Relaxed structures: Cu2InAlO4

A uniaxial stress strained Cu2InAlO4 along [1-100]. Positive strain is tensile. The atoms and the rest of the lattice relaxed, so that the only stress is the imposed one.

Cu2InAlO4 (P-3m1), +1.2% uniaxial strain along [1-100], relaxed in PBE:
{"group": "C2/m", "cell": {"a": 5.452, "b": 3.097, "c": 11.619, "beta": 90.15}, "sites": [["Al", "2c", 0, 0, 0.5], ["Cu", "4i", 0.1662, 0.5, 0.7383], ["In", "2a", 0, 0, 0], ["O", "4i", 0.1653, 0.5, 0.5778], ["O", "4i", 0.168, 0.5, 0.8982]]}

Cu2InAlO4 (P-3m1), +2.4% uniaxial strain along [1-100], relaxed in PBE:
{"group": "C2/m", "cell": {"a": 5.517, "b": 3.084, "c": 11.599, "beta": 90.29}, "sites": [["Al", "2c", 0, 0, 0.5], ["Cu", "4i", 0.1655, 0.5, 0.7384], ["In", "2a", 0, 0, 0], ["O", "4i", 0.1637, 0.5, 0.5777], ["O", "4i", 0.1691, 0.5, 0.8985]]}

Cu2InAlO4 (P-3m1), +3.6% uniaxial strain along [1-100], relaxed in PBE:
{"group": "C2/m", "cell": {"a": 5.581, "b": 3.071, "c": 11.579, "beta": 90.42}, "sites": [["Al", "2c", 0, 0, 0.5], ["Cu", "4i", 0.1646, 0.5, 0.7385], ["In", "2a", 0, 0, 0], ["O", "4i", 0.1616, 0.5, 0.5776], ["O", "4i", 0.1701, 0.5, 0.8989]]}

Cu2InAlO4 (P-3m1), +3.6% uniaxial strain along [1-100], other dimensions held, relaxed in PBE:
{"group": "C2/m", "cell": {"a": 5.581, "b": 3.11, "c": 11.64, "beta": 90.0}, "sites": [["Al", "2c", 0, 0, 0.5], ["Cu", "4i", 0.1648, 0.5, 0.7386], ["In", "2a", 0, 0, 0], ["O", "4i", 0.1618, 0.5, 0.5776], ["O", "4i", 0.1699, 0.5, 0.8992]]}
